Crystal record: CaWSeO3 (P1)

This crystal was modelled from CaWO4 (I41/a) by replacing 25% of the O by Se in an ordered pattern.

We optimised the atoms and lattice with plane-wave PBEsol in our DFT code. We then ran the hybrid HSE06 (our DFT code) on the result.

Computing times, on virtual CPUs of a shared AMD EPYC server
Method | k-points | One run
PBEsol (our DFT code) | 5×5×5 | 2.3 min on 1 CPU
TASK (VASP) | 5×5×5 | not given
M08-HX (VASP) | 3×3×3 | not given
HSE06 (our DFT code) | 3×3×3 | 1.9 min on 1 CPU
One run is the wall time to compute the 12-atom cell from scratch, at fixed geometry with those k-points, plus any analysis of its bands, orbitals and charges, which differs between methods.

An atom moved by 1.1 Å as the cell relaxed, so its bonds may not be those that it was built with. The cell's proportions changed by 32% as it relaxed. Spin-orbit coupling is left out of the properties listed below, though the crystal holds W.

data_CaWSeO3
_symmetry_space_group_name_H-M 'P1'
_symmetry_Int_Tables_number 1
_cell_length_a 5.857
_cell_length_b 5.997
_cell_length_c 6.6
_cell_angle_alpha 102.41
_cell_angle_beta 110.35
_cell_angle_gamma 101.6
loop_
_atom_site_label
_atom_site_fract_x
_atom_site_fract_y
_atom_site_fract_z
Se1 0.0292 0.4087 0.2898
O1 0.7407 0.7893 0.1721
Se2 0.1521 0.5403 0.8419
O2 0.5846 0.8732 0.7269
O3 0.2881 0.9324 0.3424
O4 0.4656 0.2583 0.145
O5 0.6127 0.3589 0.7764
O6 0.0682 0.9631 0.6627
Ca1 0.7169 0.1179 0.4626
Ca2 0.0273 0.9734 0.0059
W1 0.2548 0.8069 0.5565
W2 0.5597 0.4778 0.0178

Property | Method and value
Band gap (eV) | PBEsol gives 1.41, HSE06 gives 2.27
Formation energy (eV/atom) | PBEsol gives −2.082
Volume per atom (Å³) | PBEsol gives 16.87
Mean static permittivity | PBEsol gives 18.7

In PBEsol the gap is nearly direct; the valence edge is mainly Se p; the conduction edge is mainly W d and O p. M08-HX typically makes a semiconductor's gap 2.1 eV too wide. The hybrid M08-HX in the program VASP disagrees on the band gap, giving 4.79 eV. r2SCAN in our DFT code has no result, as its relaxation didn't settle in 14 steps.

At 0 K, PBEsol finds no imaginary vibration at the zone centre.